Computed properties of TiSn2TaSe8 (P2/m)

TiSn2TaSe8 was built from TiSn2TaS8 (P2/m; itself made from SnS2 by substitution) by replacing S by Se.

How was it computed?
r2SCAN+D3(BJ): meta-GGA DFT (VASP), gave the structure
rev-vdW-DF2: plane-wave DFT (VASP), relaxed for itself
SOGGA: plane-wave DFT (VASP), at the r2SCAN+D3(BJ) geometry

Computing times, on virtual CPUs of a shared Intel Xeon server
Method | k-points | One run
r2SCAN+D3(BJ) (VASP) | 5×8×2 | 3.2 min on 4 CPUs
rev-vdW-DF2 (VASP) | 5×8×2 | 1.9 min on 12 CPUs
SOGGA (VASP) | 5×8×2 | 6.4 min on 1 CPU
r2SCAN+rVV10 (VASP) | 5×8×2 | 6.4 min on 4 CPUs
One run is the wall time to compute the 12-atom cell from scratch, at fixed geometry with those k-points, plus any analysis of its bands, orbitals and charges, which differs between methods.

SOGGA is a GGA for solids, which keeps the gradient expansion to second order. The density of states is a broadened average over interpolated bands, and can be 20% or more from the value at the Fermi level itself.

Where are the atoms?
data_TiSn2TaSe8
_symmetry_space_group_name_H-M 'P2/m'
_symmetry_Int_Tables_number 10
_cell_length_a 6.09
_cell_length_b 3.664
_cell_length_c 13.303
_cell_angle_alpha 90
_cell_angle_beta 90.29
_cell_angle_gamma 90
loop_
_atom_site_label
_atom_site_fract_x
_atom_site_fract_y
_atom_site_fract_z
Se1 0.2499 0 0.4217
Se2 0.2497 0.5 0.6579
Se3 0.7508 0 0.0748
Se4 0.2568 0.5 0.157
Ti1 0 0.5 0
Sn1 0.0006 0 0.7574
Ta1 0 0.5 0.5

What does the calculation predict?
Property | Method and value
Formation energy (eV/atom) | r2SCAN+D3(BJ) gives −0.730, rev-vdW-DF2 gives −0.614
Volume per atom (Å³) | r2SCAN+D3(BJ) gives 24.74, rev-vdW-DF2 gives 24.59
Density of states within 0.4 eV of E_F (states/eV per atom) | r2SCAN+D3(BJ) gives 0.28, rev-vdW-DF2 gives 0.39, SOGGA gives 0.37

It has no band gap in r2SCAN+D3(BJ), and the states at the Fermi level are mainly Ta d, Se p and Ti d.